Relaxed structures: AmO2

One point defect at a time was put into AmO2: O vacancy; Am vacancy. The perfect cell has 24 atoms. In each cell the atoms and the lattice relaxed.

AmO2 (Fm-3m), spin-polarized, relaxed in PBEsol+U:
{"group": "Fm-3m", "cell": {"a": 5.398}, "sites": [["Am", "4a", 0, 0, 0], ["O", "8c", 0.25, 0.25, 0.25]]}

A neutral O vacancy in AmO2 (Fm-3m), 24-atom cell, spin-polarized, relaxed in PBEsol:
{"group": "F-43m", "cell": {"a": 10.699}, "sites": [["Am", "16e", 0.126, 0.126, 0.626], ["Am", "16e", 0.1287, 0.1287, 0.1287], ["O", "4b", 0, 0, 0.5], ["O", "4c", 0.25, 0.25, 0.25], ["O", "4d", 0.25, 0.25, 0.75], ["O", "24f", 0, 0, 0.2352], ["O", "24g", 0.001, 0.25, 0.25]]}

A neutral O vacancy in AmO2 (Fm-3m), 24-atom cell, spin-polarized, relaxed in PBEsol+U:
{"group": "F-43m", "cell": {"a": 10.844}, "sites": [["Am", "16e", 0.1259, 0.1259, 0.6259], ["Am", "16e", 0.1294, 0.1294, 0.1294], ["O", "4b", 0, 0, 0.5], ["O", "4c", 0.25, 0.25, 0.25], ["O", "4d", 0.25, 0.25, 0.75], ["O", "24f", 0, 0, 0.2319], ["O", "24g", 0.0029, 0.25, 0.25]]}

A neutral Am vacancy in AmO2 (Fm-3m), 24-atom cell, spin-polarized, relaxed in PBEsol:
{"group": "Fm-3m", "cell": {"a": 10.583}, "sites": [["Am", "4b", 0, 0, 0.5], ["Am", "24d", 0, 0.25, 0.25], ["O", "32f", 0.1204, 0.1204, 0.3796], ["O", "32f", 0.1389, 0.1389, 0.1389]]}

A neutral Am vacancy in AmO2 (Fm-3m), 24-atom cell, spin-polarized, relaxed in PBEsol+U:
{"group": "Fm-3m", "cell": {"a": 10.756}, "sites": [["Am", "4b", 0, 0, 0.5], ["Am", "24d", 0, 0.25, 0.25], ["O", "32f", 0.1198, 0.1198, 0.3802], ["O", "32f", 0.1412, 0.1412, 0.1412]]}
